Trigonal HfV3Cd2C2 from first principles

HfV3Cd2C2 was derived from HfV3In2C2 (P3m1) by replacing In by Pb, then replacing Pb by Cd.

How was it computed?
VASP relaxed the cell in r2SCAN, with PBE PAW potentials (C, V_sv, Cd, Hf_pv), a 520 eV cutoff, Gaussian smearing of 0.1 eV. A copy was also relaxed with PBEsol (VASP) and the machine-learned potential PET-OMat-S.

Computing times, on virtual CPUs of a shared Intel Xeon server
Method | k-points | One run
r2SCAN (VASP) | 14×14×3 | not given
r2SCAN (GPAW) | 14×14×3 | 3.3 min on 8 CPUs
PBEsol (VASP) | 14×14×3 | not given
MS1 (VASP) | 14×14×3 | not given
LAK (VASP) | 14×14×3 | not given
PET-OMat-S | n/a | under 1 s on 1 CPU
PBEsol+DMFT (w2dynamics) | 14×14×4 | not given
One run is the wall time to compute the 8-atom cell from scratch, at fixed geometry with those k-points, plus any analysis of its bands, orbitals and charges, which differs between methods. DMFT's k-points and times are for primitive cells, which can have fewer atoms, and one run covers its bands and all the iterations of its loop.

The formation energy's elemental references include diamond-cubic C. The density of states is a broadened average over interpolated bands, and can be 20% or more from the value at the Fermi level itself. A review of the runs doubts the density of states, as the average over energy may be far from the value at the Fermi level itself, and can even change the other way.

What does the calculation predict?
Property | r2SCAN | PBEsol | PET-OMat-S
Formation energy (eV/atom) | −0.406 | −0.379 | −0.336
Volume per atom (Å³) | 14.32 | 13.96 | 14.56
Bulk modulus (GPa) | n/a | n/a | 119
Density of states at E_F (states/eV per atom) | 0.60 | 0.67 | n/a

It has no band gap in r2SCAN, and the states at the Fermi level are mainly V d. Dynamical mean-field theory (PBEsol+DMFT in w2dynamics; U = 4.9 eV and J = 0.64 eV on V d) describes the paramagnet at 600 K. Such results depend on U and J. The paramagnet is a Fermi liquid. It has a mass enhancement of 1.2 and no large unscreened d moment.

What is known of its stability?
At 0 K, PET-OMat-S finds no imaginary vibration in a supercell of 32 atoms.

Where are the atoms?
data_HfV3Cd2C2
_symmetry_space_group_name_H-M 'P3m1'
_symmetry_Int_Tables_number 156
_cell_length_a 3.072
_cell_length_b 3.072
_cell_length_c 14.013
_cell_angle_alpha 90
_cell_angle_beta 90
_cell_angle_gamma 120
loop_
_atom_site_label
_atom_site_fract_x
_atom_site_fract_y
_atom_site_fract_z
C1 0.6667 0.3333 0.424
C2 0.6667 0.3333 0.9034
V1 0 0 0.3544
V2 0.3333 0.6667 0.4939
V3 0.3333 0.6667 0.8328
Cd1 0 0 0.6637
Cd2 0.3333 0.6667 0.1843
Hf1 0 0 0.9999